Monoclinic Mg2Be4PN3 from first principles

This crystal was modelled from MgBe2As2 (P-3m1) by replacing As by N, then replacing 25% of the N by P in an ordered pattern.

How was it computed?
PBEsol: plane-wave DFT (VASP), gave the structure
PET-OMAD-S: machine-learned potential, relaxed for itself

Computing times, on virtual CPUs of a shared server
Method | k-points | One run
PBEsol (VASP) | 11×11×11 | 4 min on 2 CPUs
PET-OMAD-S | n/a | under 1 s on 1 CPU
One run is the wall time to compute the 10-atom cell from scratch, at fixed geometry with those k-points, plus any analysis of its bands, orbitals and charges, which differs between methods.

The formation energy's elemental references include orthorhombic P.

Where are the atoms?
The crystal is monoclinic, Cm (No. 8), with a = 12.125 Å, b = 3.082 Å, c = 5.639 Å, β = 116.1°. Its sites are Be 2a (0.7097, 0, 0.350), 2a (0.1846, 0, 0.885), 2a (0.3226, 0, 0.681), 2a (0.8066, 0, 0.067); Mg 2a (0.0059, 0, 0.987), 2a (0.4627, 0, 0.461); P 2a (0.1264, 0, 0.469); N 2a (0.6570, 0, 0.003), 2a (0.8697, 0, 0.577), 2a (0.3548, 0, 0.020).

What does the calculation predict?
Method | Band gap (eV) | Formation energy (eV/atom) | Volume per atom (Å³) | Bulk modulus (GPa)
PBEsol | 0.30 | −0.799 | 9.46 | n/a
PET-OMAD-S | n/a | −0.814 | 9.51 | 130

In PBEsol the gap is indirect; the valence edge is mainly P p and Be p.

What is known of its stability?
At 0 K, PET-OMAD-S finds no imaginary vibration in a supercell of 20 atoms. Its PBEsol energy of mixing from MgBe2N2 and MgBe2P2 in the P-3m1 structure is +204 meV/atom.